Relaxed structures: TaRu

Films of TaRu were cut with (010), (100) or (110) faces. Each has the bulk's composition, and bare surfaces. The in-plane lattice was held at the bulk's, and all atoms relaxed.

TaRu (Cmmm), relaxed in r2SCAN:
{"group": "Cmmm", "cell": {"a": 6.113, "b": 6.793, "c": 3.029}, "sites": [["Ru", "4j", 0, 0.2714, 0.5], ["Ta", "4g", 0.2364, 0, 0]]}

TaRu (Cmmm), relaxed in PBEsol:
{"group": "Cmmm", "cell": {"a": 6.094, "b": 6.749, "c": 3.012}, "sites": [["Ru", "4j", 0, 0.2708, 0.5], ["Ta", "4g", 0.2362, 0, 0]]}

The (010) surface of TaRu (Cmmm), 10.1 Å film, relaxed in r2SCAN:
12
Lattice="3.0294 0 0 0 6.1128 0 0 0 22.8433" pbc="T T F"
Ru 1.515 0 6.648
Ta 0 1.568 8.031
Ta 0 4.545 8.031
Ru 1.515 0 9.564
Ru 1.515 3.056 9.754
Ta 0 1.444 11.422
Ta 0 4.669 11.422
Ru 1.515 3.056 13.09
Ru 1.515 0 13.279
Ta 0 1.568 14.812
Ta 0 4.545 14.812
Ru 1.515 0 16.196

The (010) surface of TaRu (Cmmm), 10.1 Å film, relaxed in PBEsol:
12
Lattice="3.012 0 0 0 6.0937 0 0 0 22.8433" pbc="T T F"
Ru 1.506 0 6.675
Ta 0 1.56 8.048
Ta 0 4.534 8.048
Ru 1.506 0 9.582
Ru 1.506 3.047 9.755
Ta 0 1.446 11.422
Ta 0 4.648 11.422
Ru 1.506 3.047 13.089
Ru 1.506 0 13.262
Ta 0 1.56 14.795
Ta 0 4.534 14.795
Ru 1.506 0 16.169

The (100) surface of TaRu (Cmmm), 12.2 Å film, relaxed in r2SCAN:
16
Lattice="3.0294 0 0 0 6.7932 0 0 0 25.0201" pbc="T T F"
Ta 0 3.397 6.549
Ru 1.515 1.885 7.958
Ru 1.515 4.908 7.958
Ta 0 0 9.233
Ta 0 3.397 9.556
Ru 1.515 1.529 10.966
Ru 1.515 5.264 10.966
Ta 0 3.397 12.457
Ta 0 0 12.563
Ru 1.515 1.867 14.054
Ru 1.515 4.926 14.054
Ta 0 0 15.464
Ta 0 3.397 15.787
Ru 1.515 1.512 17.062
Ru 1.515 5.281 17.062
Ta 0 0 18.471

The (100) surface of TaRu (Cmmm), 12.2 Å film, relaxed in PBEsol:
16
Lattice="3.012 0 0 0 6.7495 0 0 0 25.0201" pbc="T T F"
Ta 0 3.375 6.831
Ru 1.506 1.66 7.992
Ru 1.506 5.089 7.992
Ta 0 0 9.364
Ta 0 3.375 9.517
Ru 1.506 1.496 11.011
Ru 1.506 5.253 11.011
Ta 0 3.375 12.328
Ta 0 0 12.692
Ru 1.506 1.878 14.009
Ru 1.506 4.871 14.009
Ta 0 0 15.503
Ta 0 3.375 15.656
Ru 1.506 1.715 17.028
Ru 1.506 5.035 17.028
Ta 0 0 18.189

The (110) surface of TaRu (Cmmm), 9.0 Å film, relaxed in r2SCAN:
8
Lattice="3.0294 0 0 0 4.5693 0 0 0 19.9093" pbc="T T F"
Ta 0 3.892 6.545
Ru 1.515 1.607 6.751
Ta 0 1.607 8.784
Ru 1.515 3.892 8.834
Ru 1.515 1.607 11.076
Ta 0 3.892 11.126
Ru 1.515 3.892 13.159
Ta 0 1.607 13.364

The (110) surface of TaRu (Cmmm), 9.0 Å film, relaxed in PBEsol:
8
Lattice="3.012 0 0 0 4.5467 0 0 0 19.9093" pbc="T T F"
Ta 0 3.873 6.571
Ru 1.506 1.6 6.752
Ta 0 1.599 8.793
Ru 1.506 3.873 8.836
Ru 1.506 1.599 11.074
Ta 0 3.873 11.116
Ru 1.506 3.872 13.157
Ta 0 1.599 13.339
